Relaxed structures: ZrSiC2

The amount of Sb in ZrSiC2 was varied, by putting it in place of one Zr atom (site 1 of 4) in cells of 48 and 16 atoms. In each cell the atoms and the lattice relaxed.

ZrSiC2 (R3m), relaxed in PBEsol (VASP):
{"group": "R3m", "cell": {"a": 3.291, "c": 67.267}, "sites": [["C", "3a", 0, 0, 0.0311], ["C", "3a", 0, 0, 0.1608], ["C", "3a", 0, 0, 0.2809], ["C", "3a", 0, 0, 0.4476], ["C", "3a", 0, 0, 0.5305], ["C", "3a", 0, 0, 0.6509], ["C", "3a", 0, 0, 0.7343], ["C", "3a", 0, 0, 0.911], ["Si", "3a", 0, 0, 0.2525], ["Si", "3a", 0, 0, 0.5023], ["Si", "3a", 0, 0, 0.623], ["Si", "3a", 0, 0, 0.7061], ["Zr", "3a", 0, 0, 0.1275], ["Zr", "3a", 0, 0, 0.415], ["Zr", "3a", 0, 0, 0.8776], ["Zr", "3a", 0, 0, 0.9979]]}

ZrSiC2 (R3m), relaxed in r2SCAN (VASP):
{"group": "R3m", "cell": {"a": 3.311, "c": 67.408}, "sites": [["C", "3a", 0, 0, 0.089], ["C", "3a", 0, 0, 0.2658], ["C", "3a", 0, 0, 0.3491], ["C", "3a", 0, 0, 0.4694], ["C", "3a", 0, 0, 0.5524], ["C", "3a", 0, 0, 0.719], ["C", "3a", 0, 0, 0.8391], ["C", "3a", 0, 0, 0.9689], ["Si", "3a", 0, 0, 0.2938], ["Si", "3a", 0, 0, 0.377], ["Si", "3a", 0, 0, 0.4974], ["Si", "3a", 0, 0, 0.7474], ["Zr", "3a", 0, 0, 0.0023], ["Zr", "3a", 0, 0, 0.1225], ["Zr", "3a", 0, 0, 0.5852], ["Zr", "3a", 0, 0, 0.8726]]}

Sb substituting for Zr (site 1 of 4) in ZrSiC2 (R3m), 25% Sb, spin-polarized, relaxed in PBEsol (VASP):
16
Lattice="1.6393 2.8393 0 -1.6393 2.8393 0 0 -1.8929 22.6392" pbc="T T T"
Zr 0 0 0.17
C 0 1.893 1.1
Si 0 1.893 2.975
C 0 3.786 3.567
Si 0 3.786 5.477
C 0 0 6.035
Zr 0 0 8.269
C 0 1.893 9.221
Si 0 1.893 11.06
C 0 3.786 11.664
Sb 0 3.786 13.9
C 0 1.893 14.875
Zr 0 1.893 17.178
C 0 0 18.116
Si 0 0 20.015
C 0 3.786 20.578

Sb substituting for Zr (site 1 of 4) in ZrSiC2 (R3m), 25% Sb, spin-polarized, relaxed in r2SCAN (VASP):
16
Lattice="1.6472 2.8531 0 -1.6472 2.8531 0 0 -1.9021 22.6853" pbc="T T T"
Zr 0 0 0.181
C 0 1.902 1.107
Si 0 1.902 2.978
C 0 3.804 3.575
Si 0 3.804 5.482
C 0 0 6.046
Zr 0 0 8.293
C 0 1.902 9.245
Si 0 1.902 11.077
C 0 3.804 11.687
Sb 0 3.804 13.931
C 0 1.902 14.889
Zr 0 1.902 17.222
C 0 0 18.154
Si 0 0 20.048
C 0 3.804 20.621
